Relaxed structures: CaAl2O4

Hydrostatic pressure was applied to CaAl2O4. The atoms and the lattice relaxed at each pressure.

CaAl2O4 (Pnma), at 4 GPa, relaxed in r2SCAN (VASP):
{"group": "Pnma", "cell": {"a": 8.852, "b": 2.851, "c": 10.26}, "sites": [["Al", "4c", 0.062, 0.25, 0.6108], ["Al", "4c", 0.0816, 0.25, 0.1027], ["Ca", "4c", 0.2421, 0.25, 0.8437], ["O", "4c", 0.0256, 0.75, 0.2157], ["O", "4c", 0.0772, 0.25, 0.428], ["O", "4c", 0.1144, 0.75, 0.9807], ["O", "4c", 0.2038, 0.75, 0.6529]]}

CaAl2O4 (Pnma), at 4 GPa, relaxed in PBEsol (VASP):
{"group": "Pnma", "cell": {"a": 8.835, "b": 2.857, "c": 10.25}, "sites": [["Al", "4c", 0.0625, 0.25, 0.6111], ["Al", "4c", 0.0816, 0.25, 0.1031], ["Ca", "4c", 0.2423, 0.25, 0.8441], ["O", "4c", 0.0254, 0.75, 0.2159], ["O", "4c", 0.0782, 0.25, 0.4277], ["O", "4c", 0.1154, 0.75, 0.9801], ["O", "4c", 0.2042, 0.75, 0.6543]]}

CaAl2O4 (Pnma), at 8 GPa, relaxed in r2SCAN (VASP):
{"group": "Pnma", "cell": {"a": 8.796, "b": 2.836, "c": 10.204}, "sites": [["Al", "4c", 0.0623, 0.25, 0.6108], ["Al", "4c", 0.0816, 0.25, 0.1028], ["Ca", "4c", 0.2421, 0.25, 0.8434], ["O", "4c", 0.0252, 0.75, 0.2159], ["O", "4c", 0.0776, 0.25, 0.4279], ["O", "4c", 0.1148, 0.75, 0.9806], ["O", "4c", 0.2041, 0.75, 0.6529]]}

CaAl2O4 (Pnma), at 8 GPa, relaxed in PBEsol (VASP):
{"group": "Pnma", "cell": {"a": 8.777, "b": 2.841, "c": 10.192}, "sites": [["Al", "4c", 0.0628, 0.25, 0.6111], ["Al", "4c", 0.0816, 0.25, 0.1032], ["Ca", "4c", 0.2423, 0.25, 0.8438], ["O", "4c", 0.025, 0.75, 0.2161], ["O", "4c", 0.0785, 0.25, 0.4276], ["O", "4c", 0.1158, 0.75, 0.9801], ["O", "4c", 0.2046, 0.75, 0.6543]]}

CaAl2O4 (Pnma), at 12 GPa, relaxed in r2SCAN (VASP):
{"group": "Pnma", "cell": {"a": 8.744, "b": 2.821, "c": 10.153}, "sites": [["Al", "4c", 0.0625, 0.25, 0.6108], ["Al", "4c", 0.0817, 0.25, 0.1028], ["Ca", "4c", 0.2421, 0.25, 0.8432], ["O", "4c", 0.025, 0.75, 0.216], ["O", "4c", 0.0779, 0.25, 0.4278], ["O", "4c", 0.1152, 0.75, 0.9806], ["O", "4c", 0.2044, 0.75, 0.6529]]}

CaAl2O4 (Pnma), at 12 GPa, relaxed in PBEsol (VASP):
{"group": "Pnma", "cell": {"a": 8.723, "b": 2.825, "c": 10.138}, "sites": [["Al", "4c", 0.0631, 0.25, 0.611], ["Al", "4c", 0.0817, 0.25, 0.1032], ["Ca", "4c", 0.2423, 0.25, 0.8435], ["O", "4c", 0.0247, 0.75, 0.2162], ["O", "4c", 0.0788, 0.25, 0.4274], ["O", "4c", 0.1162, 0.75, 0.98], ["O", "4c", 0.2049, 0.75, 0.6543]]}

CaAl2O4 (Pnma), at 16 GPa, relaxed in r2SCAN (VASP):
{"group": "Pnma", "cell": {"a": 8.695, "b": 2.807, "c": 10.105}, "sites": [["Al", "4c", 0.0627, 0.25, 0.6108], ["Al", "4c", 0.0818, 0.25, 0.1028], ["Ca", "4c", 0.2421, 0.25, 0.8429], ["O", "4c", 0.0247, 0.75, 0.2162], ["O", "4c", 0.0782, 0.25, 0.4277], ["O", "4c", 0.1155, 0.75, 0.9805], ["O", "4c", 0.2046, 0.75, 0.6529]]}

CaAl2O4 (Pnma), at 16 GPa, relaxed in PBEsol (VASP):
{"group": "Pnma", "cell": {"a": 8.673, "b": 2.811, "c": 10.088}, "sites": [["Al", "4c", 0.0633, 0.25, 0.611], ["Al", "4c", 0.0817, 0.25, 0.1032], ["Ca", "4c", 0.2423, 0.25, 0.8433], ["O", "4c", 0.0244, 0.75, 0.2163], ["O", "4c", 0.0791, 0.25, 0.4273], ["O", "4c", 0.1166, 0.75, 0.98], ["O", "4c", 0.2051, 0.75, 0.6543]]}
